Relaxed structures: CaCuSn

Films of CaCuSn with (10-10) faces were cut to different thicknesses. Each has the bulk's composition, and bare surfaces. Indices refer to the conventional cell of the ordered crystal (P-62m). The in-plane lattice was held at the bulk's, and all atoms relaxed.

CaCuSn (P-62m), relaxed in PBEsol:
{"group": "P-62m", "cell": {"a": 7.347, "c": 4.055}, "sites": [["Ca", "3f", 0, 0.5939, 0], ["Cu", "1a", 0, 0, 0], ["Cu", "2d", "1/3", "2/3", 0.5], ["Sn", "3g", 0, 0.256, 0.5]]}

CaCuSn (P-62m), relaxed in r2SCAN+D3(BJ):
{"group": "P-62m", "cell": {"a": 7.356, "c": 4.063}, "sites": [["Ca", "3f", 0, 0.5942, 0], ["Cu", "1a", 0, 0, 0], ["Cu", "2d", "1/3", "2/3", 0.5], ["Sn", "3g", 0, 0.2563, 0.5]]}

The (10-10) surface of CaCuSn (P-62m), 6.4 Å film, relaxed in r2SCAN:
9
Lattice="7.4132 0 0 0 4.099 0 0 0 18.1726" pbc="T T F"
Ca 2.226 0 6.554
Cu 7.35 2.05 7.161
Sn 4.687 2.05 7.461
Cu 3.698 0 9.086
Ca 6.687 0 9.086
Sn 1.861 2.05 9.086
Sn 4.687 2.05 10.712
Cu 7.35 2.05 11.012
Ca 2.226 0 11.619

The (10-10) surface of CaCuSn (P-62m), 6.4 Å film, relaxed in PBEsol:
9
Lattice="7.3467 0 0 0 4.0552 0 0 0 18.1726" pbc="T T F"
Ca 2.185 0 6.57
Cu 7.29 2.028 7.17
Sn 4.65 2.028 7.47
Cu 3.666 0 9.086
Ca 6.641 0 9.086
Sn 1.85 2.028 9.086
Sn 4.65 2.028 10.703
Cu 7.29 2.028 11.003
Ca 2.185 0 11.603

The (10-10) surface of CaCuSn (P-62m), 12.7 Å film, relaxed in r2SCAN:
18
Lattice="7.4132 0 0 0 4.099 0 0 0 24.5456" pbc="T T F"
Ca 2.262 0 6.524
Cu 7.346 2.05 7.155
Sn 4.67 2.05 7.368
Cu 3.706 0 9.094
Ca 6.689 0 9.078
Sn 1.848 2.05 9.088
Sn 4.648 2.05 10.692
Cu 7.407 2.05 11.181
Ca 2.198 0 11.691
Ca 5.904 0 12.855
Cu 3.7 2.05 13.365
Sn 0.942 2.05 13.854
Cu -0.001 0 15.452
Ca 2.982 0 15.468
Sn 5.554 2.05 15.457
Sn 0.963 2.05 17.178
Cu 3.639 2.05 17.391
Ca 5.968 0 18.022

The (10-10) surface of CaCuSn (P-62m), 12.7 Å film, relaxed in PBEsol:
18
Lattice="7.3467 0 0 0 4.0552 0 0 0 24.5456" pbc="T T F"
Ca 2.211 0 6.572
Cu 7.282 2.028 7.194
Sn 4.624 2.028 7.408
Cu 3.675 0 9.118
Ca 6.64 0 9.109
Sn 1.833 2.028 9.12
Sn 4.614 2.028 10.702
Cu 0 2.028 11.196
Ca 2.18 0 11.699
Ca 5.854 0 12.846
Cu 3.674 2.028 13.349
Sn 0.941 2.028 13.843
Cu 0.002 0 15.428
Ca 2.967 0 15.436
Sn 5.507 2.028 15.426
Sn 0.95 2.028 17.137
Cu 3.608 2.028 17.352
Ca 5.885 0 17.973

The (10-10) surface of CaCuSn (P-62m), 19.1 Å film, relaxed in r2SCAN:
27
Lattice="7.4132 0 0 0 4.099 0 0 0 30.9185" pbc="T T F"
Ca 2.267 0 6.501
Cu 7.345 2.05 7.124
Sn 4.673 2.05 7.344
Ca 6.694 0 9.05
Cu 3.712 0 9.069
Sn 1.848 2.05 9.066
Sn 4.655 2.05 10.671
Cu 7.408 2.05 11.168
Ca 2.203 0 11.663
Ca 5.903 0 12.849
Cu 3.704 2.05 13.33
Sn 0.937 2.05 13.822
Ca 2.999 0 15.459
Cu 7.403 0 15.459
Sn 5.512 2.05 15.459
Sn 0.937 2.05 17.096
Cu 3.704 2.05 17.588
Ca 5.903 0 18.07
Ca 2.203 0 19.256
Cu 7.408 2.05 19.75
Sn 4.655 2.05 20.248
Cu 3.712 0 21.85
Ca 6.694 0 21.869
Sn 1.848 2.05 21.853
Sn 4.673 2.05 23.575
Cu 7.345 2.05 23.795
Ca 2.267 0 24.418

The (10-10) surface of CaCuSn (P-62m), 19.1 Å film, relaxed in PBEsol:
27
Lattice="7.3467 0 0 0 4.0552 0 0 0 30.9185" pbc="T T F"
Ca 2.214 0 6.577
Cu 7.278 2.028 7.19
Sn 4.623 2.028 7.413
Cu 3.678 0 9.121
Ca 6.642 0 9.108
Sn 1.831 2.028 9.126
Sn 4.619 2.028 10.711
Cu 7.346 2.028 11.21
Ca 2.186 0 11.701
Ca 5.85 0 12.868
Cu 3.676 2.028 13.349
Sn 0.933 2.028 13.838
Ca 2.983 0 15.459
Cu 7.342 0 15.459
Sn 5.469 2.028 15.459
Sn 0.933 2.028 17.081
Cu 3.676 2.028 17.57
Ca 5.85 0 18.05
Ca 2.186 0 19.218
Cu 7.346 2.028 19.709
Sn 4.619 2.028 20.208
Cu 3.678 0 21.798
Ca 6.642 0 21.81
Sn 1.831 2.028 21.793
Sn 4.623 2.028 23.506
Cu 7.278 2.028 23.728
Ca 2.214 0 24.342

The (10-10) surface of CaCuSn (P-62m), 19.1 Å film, relaxed in r2SCAN+D3(BJ):
27
Lattice="7.3561 0 0 0 4.0637 0 0 0 30.9185" pbc="T T F"
Ca 2.241 0 6.53
Cu 7.289 2.032 7.16
Sn 4.635 2.032 7.379
Cu 3.681 0 9.107
Ca 6.648 0 9.09
Sn 1.834 2.032 9.104
Sn 4.619 2.032 10.704
Cu 7.352 2.032 11.2
Ca 2.186 0 11.691
Ca 5.856 0 12.865
Cu 3.677 2.032 13.343
Sn 0.932 2.032 13.832
Ca 2.981 0 15.459
Cu 7.348 0 15.459
Sn 5.47 2.032 15.459
Sn 0.932 2.032 17.087
Cu 3.677 2.032 17.576
Ca 5.856 0 18.054
Ca 2.186 0 19.227
Cu 7.352 2.032 19.719
Sn 4.619 2.032 20.214
Cu 3.681 0 21.812
Ca 6.648 0 21.828
Sn 1.834 2.032 21.814
Sn 4.635 2.032 23.54
Cu 7.289 2.032 23.758
Ca 2.241 0 24.389
